TaMoRu2Ni2Si6 (Cm)

This crystal was built from WRuNiSi3 (R3m; itself made from NiSi2 by substitution) by replacing W by Ta, then replacing 50% of the Ta by Mo in an ordered pattern.

We optimised the atoms and lattice with plane-wave r2SCAN in VASP, keeping the symmetry. For comparison we relaxed it with PBEsol (VASP) and the machine-learned potential MACE-MPA-0.

Computing times, on virtual CPUs of a shared AMD EPYC server
Method | k-points | One run
r2SCAN (VASP) | 8×5×8 | not given
r2SCAN (GPAW) | 8×5×8 | 14 min on 8 CPUs
PBEsol (VASP) | 8×5×8 | not given
mBEEF (VASP) | 8×5×8 | not given
MACE-MPA-0 | n/a | under 1 s on 1 CPU
One run is the wall time to compute the 12-atom cell from scratch, at fixed geometry with those k-points, plus any analysis of its bands, orbitals and charges, which differs between methods.

The properties listed below are for a state with no moment on Ni. The density of states is a broadened average over interpolated bands, and can be 20% or more from the value at the Fermi level itself.

The crystal is monoclinic, Cm (No. 8), with a = 13.593 Å, b = 3.917 Å, c = 6.790 Å, β = 99.5°. Its sites are Si 2a (0.0663, 0, 0.690), 2a (0.5683, 0, 0.189), 2a (0.8150, 0, 0.940), 2a (0.3122, 0, 0.435), 2a (0.9304, 0, 0.310), 2a (0.4309, 0, 0.810); Ni 2a (0.7506, 0, 0.247), 2a (0.2529, 0, 0.753); Ru 2a (0.0016, 0, 0.002), 2a (0.4970, 0, 0.499); Mo 2a (0.1881, 0, 0.061); Ta 2a (0.6867, 0, 0.563).

Formation energy (eV/atom): r2SCAN gives −0.291, PBEsol gives −0.331, MACE-MPA-0 gives −0.261
Volume per atom (Å³): r2SCAN gives 14.86, PBEsol gives 14.73, MACE-MPA-0 gives 15.25
Bulk modulus (GPa): MACE-MPA-0 gives 166
Density of states within 0.4 eV of E_F (states/eV per atom): r2SCAN gives 0.38, PBEsol gives 0.43

It has no band gap in r2SCAN.

At 0 K, MACE-MPA-0 finds no imaginary vibration in a supercell of 48 atoms. Its r2SCAN energy of mixing from TaRuNiSi3 and MoRuNiSi3 in the R3m structure is +3 meV/atom.